Crystal record: FePt12In3 (P4/mmm)

The starting structure is a calculated one from the Alexandria database (agm005875561).

r2SCAN: meta-GGA DFT (our DFT code), gave the structure
HSE06: hybrid DFT (our DFT code), at the r2SCAN geometry
PBEsol: plane-wave DFT (our DFT code), relaxed for itself
MACE-MPA-0: machine-learned potential, relaxed for itself

Computing times, on virtual CPUs of a shared Intel Xeon server
Method | k-points | One run
r2SCAN (our DFT code) | 8×8×2 | 4.1 min on 4 CPUs
r2SCAN (VASP) | 8×8×2 | not given
PBEsol (our DFT code) | 8×8×2 | 2.9 min on 2 CPUs
mBEEF (VASP) | 8×8×2 | not given
HSE06 (our DFT code) | 8×8×2 | 3.8 min on 16 CPUs
MACE-MPA-0 | n/a | 1 s on 1 CPU
PBEsol+DMFT (w2dynamics) | 10×10×2 | not given
One run is the wall time to compute the 16-atom cell from scratch, at fixed geometry with those k-points, plus any analysis of its bands, orbitals and charges, which differs between methods. DMFT's k-points and times are for primitive cells, which can have fewer atoms, and one run covers its bands and all the iterations of its loop.

r2SCAN tends to overstate a metal's moments. HSE06 tends to make a metal's bands too wide and its moments too large, so a GGA is often nearer to measurement. The density of states is a broadened average over interpolated bands, and can be 20% or more from the value at the Fermi level itself. The spins were started parallel, and another order may lie lower.

data_FePt12In3
_symmetry_space_group_name_H-M 'P4/mmm'
_symmetry_Int_Tables_number 123
_cell_length_a 3.988
_cell_length_b 3.988
_cell_length_c 15.902
_cell_angle_alpha 90
_cell_angle_beta 90
_cell_angle_gamma 90
loop_
_atom_site_label
_atom_site_fract_x
_atom_site_fract_y
_atom_site_fract_z
Fe1 0 0 0
In1 0 0 0.5
In2 0 0 0.246
Pt1 0.5 0.5 0
Pt2 0.5 0.5 0.5
Pt3 0.5 0.5 0.2451
Pt4 0 0.5 0.1166
Pt5 0 0.5 0.3728

Formation energy (eV/atom): r2SCAN gives −0.399, PBEsol gives −0.325, MACE-MPA-0 gives −0.334
Spin moment per atom (μB): r2SCAN gives 0.32, HSE06 gives 0.45, PBEsol gives 0.28
Volume per atom (Å³): r2SCAN gives 15.81, PBEsol gives 15.53, MACE-MPA-0 gives 16.24
Bulk modulus (GPa): PBEsol gives 235, MACE-MPA-0 gives 198
Density of states within 0.4 eV of E_F (states/eV per atom): r2SCAN gives 0.63, HSE06 gives 0.41, PBEsol gives 0.71
Shear modulus (GPa): PBEsol gives 77, MACE-MPA-0 gives 64

It has no band gap in r2SCAN, and the states at the Fermi level are mainly Pt d. It has none in HSE06 either. Dynamical mean-field theory (PBEsol+DMFT in w2dynamics; U = 6.6 eV and J = 0.82 eV on Fe d) describes the paramagnet at 600 K. Such results depend on U and J. The paramagnet is a metal whose carriers scatter off the localised d electrons of Fe, so no mass enhancement is given. It has unscreened d moments of up to 2.9 μB.

At 0 K, PBEsol finds no imaginary vibration at the zone centre.